Relaxed structures: AlFe

Films of AlFe with (110) faces were cut to different thicknesses. Each has the bulk's composition, and bare surfaces. The in-plane lattice was held at the bulk's, and all atoms relaxed.

The (110) surface of AlFe (Pm-3m), 4.0 Å film, spin-polarized, relaxed in PBEsol (GPAW):
4
Lattice="2.8555 0 0 0 4.0382 0 0 0 15.0118" pbc="T T F"
Al 0 2.019 6.118
Fe 1.428 0 6.753
Fe 1.428 2.019 8.258
Al 0 0 8.894

The (110) surface of AlFe (Pm-3m), 6.0 Å film, spin-polarized, relaxed in PBEsol (GPAW):
6
Lattice="2.8555 0 0 0 4.0382 0 0 0 17.0235" pbc="T T F"
Al 0 2.019 6.358
Fe 1.428 0 6.534
Al 0 0 8.512
Fe 1.428 2.019 8.512
Fe 1.428 0 10.49
Al 0 2.019 10.665

The (110) surface of AlFe (Pm-3m), 8.0 Å film, spin-polarized, relaxed in PBEsol (GPAW):
8
Lattice="2.8555 0 0 0 4.0382 0 0 0 19.0353" pbc="T T F"
Al 0 2.019 6.235
Fe 1.428 0 6.635
Fe 1.428 2.019 8.322
Al 0 0 8.65
Al 0 2.019 10.385
Fe 1.428 0 10.713
Fe 1.428 2.019 12.4
Al 0 0 12.8

The (110) surface of AlFe (Pm-3m), 10.1 Å film, spin-polarized, relaxed in PBEsol (GPAW):
10
Lattice="2.8555 0 0 0 4.0382 0 0 0 21.047" pbc="T T F"
Al 0 2.019 6.204
Fe 1.428 0 6.603
Fe 1.428 2.019 8.321
Al 0 0 8.604
Fe 1.428 0 10.524
Al 0 2.019 10.524
Al 0 0 12.443
Fe 1.428 2.019 12.726
Fe 1.428 0 14.444
Al 0 2.019 14.843
